Monoclinic Ga4S4TeSe from first principles

This crystal was modelled from Al2S2Se (C2/m) by replacing 50% of the Se by Te in an ordered pattern, then replacing Al by Ga.

VASP relaxed the cell in HSE06+D3, with PBE PAW potentials (S, Ga_d, Se, Te_GW), a 450 eV cutoff, Gaussian smearing of 0.1 eV, 25% exact exchange screened at 0.2 1/Å, and energies, forces and stresses corrected to twice the k-points along each axis by r2SCAN's change. A copy was also relaxed with r2SCAN+D3(BJ) (VASP).

Computing times, on virtual CPUs of a shared AMD EPYC server
Method | k-points | One run
HSE06+D3 (VASP) | 4×2×4 | 19 min on 16 CPUs
r2SCAN+D3(BJ) (VASP) | 9×5×9 | 3.7 min on 12 CPUs
One run is the wall time to compute the 10-atom cell from scratch, at fixed geometry with those k-points, plus any analysis of its bands, orbitals and charges, which differs between methods. Semilocal runs correct the energies, forces and stresses of HSE06+D3 (VASP) for a coarse k-mesh, and a single run's time leaves them out.

A machine-learned potential finds that this structure, once disturbed, distorts and gains at least 5 meV per atom. Spin-orbit coupling is left out of the properties listed below, though the crystal holds Te. The formation energy's elemental references include the S8 molecule. HSE06+D3 (VASP): In tests on layered crystals, this functional mostly had a layer's own lattice within 1%, but put the layers 2 to 3% too far apart. The HSE06+D3 k-mesh is coarse, which can put its gap about 0.1 eV off.

data_Ga4S4TeSe
_symmetry_space_group_name_H-M 'Cm'
_symmetry_Int_Tables_number 8
_cell_length_a 21.193
_cell_length_b 3.65
_cell_length_c 6.127
_cell_angle_alpha 90
_cell_angle_beta 94.81
_cell_angle_gamma 90
loop_
_atom_site_label
_atom_site_fract_x
_atom_site_fract_y
_atom_site_fract_z
Ga1 0.1115 0 0.4322
Ga2 0.8878 0 0.5706
Ga3 0.3558 0 0.9765
Ga4 0.6415 0 0.0164
S1 0.0998 0 0.7914
S2 0.8951 0 0.2087
S3 0.4389 0 0.7345
S4 0.5604 0 0.2663
Te1 0.2172 0 0.2414
Se1 0.7921 0 0.7621

Property | Method and value
Band gap (eV) | HSE06+D3 gives 0.95, r2SCAN+D3(BJ) gives 0.40
Formation energy (eV/atom) | r2SCAN+D3(BJ) gives −0.641
Volume per atom (Å³) | HSE06+D3 gives 23.62, r2SCAN+D3(BJ) gives 22.87

In HSE06+D3 the gap is indirect; the valence edge is mainly Te p. Rev-vdW-DF2 in the program VASP disagrees on the band gap, giving 0.00 eV.